Computed properties of Ba2TiMnO6 (P4/mmm)

This crystal was modelled from Sr2ZrVO6 (P4/mmm; itself made from SrVO3 by substitution) by replacing V by Mn, then replacing Sr by Ba, then replacing Zr by Ti.

Method
We optimised the atoms and lattice with plane-wave PBE, keeping the symmetry. For comparison we relaxed it with the machine-learned potential SevenNet-l3i5.

Computing times, on virtual CPUs of a shared Intel Xeon (Granite Rapids) server
Method | k-points | One run
PBE | 6×6×8 | 77 s on 1 CPU
HSE06 | 3×3×5 | 2.4 min on 2 CPUs
SevenNet-l3i5 | n/a | under 1 s on 1 CPU
One run is the wall time to compute the 10-atom cell from scratch, at fixed geometry with those k-points, plus any analysis of its bands, orbitals and charges, which differs between methods.

The density of states is a broadened average over interpolated bands, and can be 20% or more from the value at the Fermi level itself. PBE often misses the gap of magnetic compounds like this one. The formation energy's elemental references include antiferromagnetic fcc Mn. Bulk Ba2TiMnO6 was computed with parallel spins. At its relaxed geometry under PBE, the lower of two antiparallel starts ends about 75 meV per magnetic atom lower, so the moment, gap and stability given are not the ground state's.

Structure
The crystal is tetragonal (P4/mmm). Its primitive cell in POSCAR format:
Ba2TiMnO6
1.0
-5.6001 0 0
0 -5.6001 0
0 0 4.0009
O Mn Ba Ti
6 1 2 1
Direct
0.7535 0.7535 0.5
0.7535 0.2465 0.5
0.5 0.5 0
0.2465 0.2465 0.5
0.2465 0.7535 0.5
0 0 0
0 0 0.5
0 0.5 0
0.5 0 0
0.5 0.5 0.5

Properties
Property | PBE | SevenNet-l3i5
Formation energy (eV/atom) | −2.634 | n/a
Spin moment per atom (μB) | 0.30 | n/a
Volume per atom (Å³) | 12.55 | 12.98
Bulk modulus (GPa) | n/a | 147
Density of states at E_F (states/eV per atom) | 0.09 | n/a

It has no band gap in PBE, and the states at the Fermi level are mainly O p and Mn d.

Experiment
A sample of this composition has been made, with a cell that fits R-3m (Garcia et al., 2012).

Stability
At 0 K, SevenNet-l3i5 finds it unstable, with imaginary vibration at the zone centre (down to 195i cm⁻¹).